Tetragonal Mg3ScNi4 from first principles

The starting structure is a calculated one from the Alexandria database (agm005989705).

r2SCAN: meta-GGA DFT (our DFT code), gave the structure
HSE06: hybrid DFT (our DFT code), at the r2SCAN geometry
PBEsol: plane-wave DFT (our DFT code), relaxed for itself
MACE-MPA-0: machine-learned potential, relaxed for itself

Computing times, on virtual CPUs of a shared AMD EPYC server
Method | k-points | One run
r2SCAN (our DFT code) | 13×13×4 | 66 s on 1 CPU
r2SCAN (VASP) | 13×13×4 | not given
PBEsol (our DFT code) | 13×13×4 | 42 s on 1 CPU
r2SCAN+rVV10 (our DFT code) | 13×13×4 | 40 s on 1 CPU
HSE06 (our DFT code) | 12×12×4 | 53 s on 8 CPUs
MACE-MPA-0 | n/a | under 1 s on 1 CPU
One run is the wall time to compute the 8-atom cell from scratch, at fixed geometry with those k-points, plus any analysis of its bands, orbitals and charges, which differs between methods.

The properties listed below are for a state with no moment on Ni. HSE06 tends to make a metal's bands too wide and its moments too large, so a GGA is often nearer to measurement. The density of states is a broadened average over interpolated bands, and can be 20% or more from the value at the Fermi level itself.

The crystal is tetragonal (P4/mmm). Its primitive cell in POSCAR format:
Mg3ScNi4
1.0
3.0991 0 0
0 3.0991 0
0 0 11.8466
Mg Sc Ni
3 1 4
Direct
0 0 0.5
0 0 0.2549
0 0 0.7451
0 0 0
0.5 0.5 0.1273
0.5 0.5 0.8727
0.5 0.5 0.3768
0.5 0.5 0.6232

Property | r2SCAN | HSE06 | PBEsol | MACE-MPA-0
Formation energy (eV/atom) | −0.188 | n/a | −0.209 | −0.244
Volume per atom (Å³) | 14.22 | n/a | 14.07 | 14.60
Bulk modulus (GPa) | n/a | n/a | 100 | 87
Density of states at E_F (states/eV per atom) | 0.58 | 0.40 | 0.59 | n/a
Highest phonon at Γ (cm⁻¹) | n/a | n/a | 340 | 302

It has no band gap in r2SCAN. It has none in HSE06 either.

At 0 K, MACE-MPA-0 finds no imaginary vibration in a supercell of 32 atoms.